Relaxed structures: CuAlO2

In CuAlO2, every O atom was replaced by S or Se. Each began in the structure of CuAlO2, and the atoms and the lattice relaxed within its symmetry.

CuAlO2 (P63/mmc), relaxed in HSE06 (VASP):
{"group": "P6_3/mmc", "cell": {"a": 2.855, "c": 11.306}, "sites": [["Al", "2a", 0, 0, 0], ["Cu", "2c", "1/3", "2/3", 0.25], ["O", "4f", "1/3", "2/3", 0.085]]}

CuAlS2 (P63/mmc), relaxed in HSE06 (VASP):
{"group": "P6_3/mmc", "cell": {"a": 3.54, "c": 13.706}, "sites": [["Al", "2a", 0, 0, 0], ["Cu", "2c", "1/3", "2/3", 0.25], ["S", "4f", "1/3", "2/3", 0.093]]}

CuAlSe2 (P63/mmc), relaxed in HSE06 (VASP):
{"group": "P6_3/mmc", "cell": {"a": 3.743, "c": 14.483}, "sites": [["Al", "2a", 0, 0, 0], ["Cu", "2c", "1/3", "2/3", 0.25], ["Se", "4f", "1/3", "2/3", 0.0932]]}

CuAlSe2 (P63/mmc), relaxed in PBEsol (VASP):
{"group": "P6_3/mmc", "cell": {"a": 3.732, "c": 14.4}, "sites": [["Al", "2a", 0, 0, 0], ["Cu", "2c", "1/3", "2/3", 0.25], ["Se", "4f", "1/3", "2/3", 0.0942]]}

CuAlSe2 (P63/mmc), relaxed in LDA (GPAW):
{"group": "P6_3/mmc", "cell": {"a": 3.694, "c": 14.27}, "sites": [["Al", "2a", 0, 0, 0], ["Cu", "2c", "1/3", "2/3", 0.25], ["Se", "4f", "1/3", "2/3", 0.0945]]}
